Computed properties of Na3Cu3Sb2Se2S6 (P1)

Na3Cu3Sb2Se2S6 was derived from Ag3Cu3P2S8 (P1) by replacing Ag by Na, then replacing 25% of the S by Se in an ordered pattern, then replacing P by Sb.

The geometry is from PBEsol (VASP, 500 eV cutoff). Single-point runs followed with the hybrid HSE06 (VASP). Values from the machine-learned potential MACE-MPA-0 follow a separate relaxation.

Computing times, on virtual CPUs of a shared Intel Xeon server
Method | k-points | One run
PBEsol (VASP) | 4×4×3 | 4.8 min on 2 CPUs
r2SCAN (VASP) | 4×4×3 | 3.9 min on 12 CPUs
B3LYP (VASP) | 2×2×2 | 3.7 min on 12 CPUs
HSE06 (VASP) | 2×2×2 | 3.4 min on 12 CPUs
MACE-MPA-0 | n/a | under 1 s on 1 CPU
One run is the wall time to compute the 16-atom cell from scratch, at fixed geometry with those k-points, plus any analysis of its bands, orbitals and charges, which differs between methods.

Spin-orbit coupling is left out of the properties listed below, though the crystal holds Sb. The formation energy's elemental references include the S8 molecule.

The crystal is triclinic (P1). Its primitive cell in extended XYZ format, in Å:
16
Lattice="6.538 0.1201 0.017 0.1787 6.6621 -0.0286 0.0794 0.0297 8.6476" pbc="T T T"
Sb 3.336 2.301 0.026
Sb 6.575 6.69 4.185
Se 2.536 6.079 4.344
Se 5.84 2.514 0.1
S 2.403 3.513 1.903
S 2.938 6.585 0.066
S 2.682 3.476 6.699
S 5.545 6.123 6.256
S 5.632 5.418 2.373
S 5.93 2.328 3.873
Cu 0.18 3.343 2.063
Cu 3.378 5.619 6.689
Cu 3.386 5.549 2.082
Na 0.196 6.231 0.027
Na 6.438 3.537 6.211
Na 3.17 2.242 4.249

At 0 K, MACE-MPA-0 finds no imaginary vibration in a supercell of 64 atoms.

Property | Method and value
Band gap (eV) | PBEsol gives 0.37, HSE06 gives 1.36
Formation energy (eV/atom) | PBEsol gives −0.458, MACE-MPA-0 gives −0.479
Volume per atom (Å³) | PBEsol gives 23.53, MACE-MPA-0 gives 24.61
Bulk modulus (GPa) | MACE-MPA-0 gives 37

In PBEsol the gap is nearly direct; the valence edge is mainly Cu d and S p.